Magnetic moments of FeCoMn4O8 (F-43m)

The starting structure is that of Fe5ZnO8 (F-43m), with Zn replaced by Co, and the Fe on one of its sites replaced by Mn.

VASP relaxed the atoms and the lattice in PBE+U, with PBE PAW potentials (O, Mn_pv, Fe_pv, Co), a 520 eV cutoff, Gaussian smearing of 0.05 eV, U = 3.9 eV on Mn d, U = 5.3 eV on Fe d, U = 3.32 eV on Co d and 5×5×5 k-points along the computed cell's own vectors. r2SCAN was run once at that geometry, with no U, from the same starting spins. The spins are collinear and spin–orbit coupling is left out, so no moment has an orbital part. An atom's moment is the part within a sphere round it, so the atoms' moments needn't add up to the cell's. In a test, such moments on V to Ni lay typically 0.2 to 0.4 μB from measured ordered moments. In a test, a search of spin orders like the one below ended with antiparallel spins for three in four known antiferromagnets, and with parallel ones for seven in eight ferromagnets.

Computing times, on virtual CPUs of a shared server
Method | k-points | Work | Runs | Total CPU time
PBE+U (VASP) | 5×5×5 | 1 cell of 14 atoms, relaxed | 39 | 13 h
r2SCAN (VASP) | 5×5×5 | 1 cell of 14 atoms, fixed geometry | 1 | 18 min
A total includes any relaxation, mostly from another method's geometry, and further runs for band edges, spin states, other properties or references, whose cells and meshes can differ.

A machine-learned potential finds that the relaxed structure, once disturbed, distorts and gains about 45 meV per atom or more. In a metal, r2SCAN tends to overstate moments. The PBE+U formation energy is against the pure elements, each relaxed by the same method but with no U on Mn, Fe or Co. It includes the fitted corrections of Wang et al. (2021) that the Materials Project uses: −0.687 eV for each O, −1.668 eV for each Mn, −2.256 eV for each Fe and −1.638 eV for each Co. In a test on known compounds, such values lay typically 0.05 eV per atom from measured enthalpies, and over 0.18 in one case of ten. It doesn't show whether the crystal is stable against other compounds.

The crystal is cubic (F-43m). Its 14-atom cell in JSON:
{"lattice_angstrom": [[0.0, 4.2925, 4.2925], [4.2925, 0.0, 4.2925], [4.2925, 4.2925, 0.0]], "species": ["O", "O", "O", "O", "O", "O", "O", "O", "Mn", "Mn", "Mn", "Mn", "Fe", "Co"], "fractional": [[0.3565, 0.8812, 0.8812], [0.8812, 0.8812, 0.8812], [0.8812, 0.3565, 0.8812], [0.8812, 0.8812, 0.3565], [0.3666, 0.3666, 0.9001], [0.3666, 0.9001, 0.3666], [0.3666, 0.3666, 0.3666], [0.9001, 0.3666, 0.3666], [0.1253, 0.1253, 0.624], [0.1253, 0.1253, 0.1253], [0.1253, 0.624, 0.1253], [0.624, 0.1253, 0.1253], [0.75, 0.75, 0.75], [0.5, 0.5, 0.5]]}

Spin moments in μB, in the same order of atoms:
PBE+U: −0.15 −0.15 −0.15 −0.15 −0.15 −0.15 −0.15 −0.15 4.19 4.19 4.19 4.19 −4.11 −2.69
r2SCAN: −0.10 −0.10 −0.10 −0.10 −0.10 −0.10 −0.10 −0.10 3.99 3.99 3.99 3.99 −3.83 −2.66

Property | Method and value
Net spin moment of the 14-atom cell | PBE+U gives 9.00 μB, r2SCAN gives 9.00 μB
Formation energy | PBE+U gives −1.833 eV/atom
Volume | PBE+U gives 11.30 Å³ per atom

In PBE+U the state given has antiparallel spins that don't cancel, and no gap or one of under 0.1 eV. Its spins started with sizes of 5 μB on Mn, 5 μB on Fe and 4 μB on Co. The crystal was first relaxed from a start with parallel spins, and two other patterns of signs were then tried at that geometry. The lower lay 146 meV per atom of Co, Fe or Mn below the first state, so it was relaxed in its turn and is the one given. The first had parallel spins, with a net moment of 25.00 μB for this cell. An order that wasn't tried may lie lower. The same was done from low starting moments on Co, which ended 82 meV per atom higher, with up to 0.9 μB on Co. The relaxation kept the symmetry of the atoms and their starting spins. Any distortions of under 0.02 Å were then averaged out.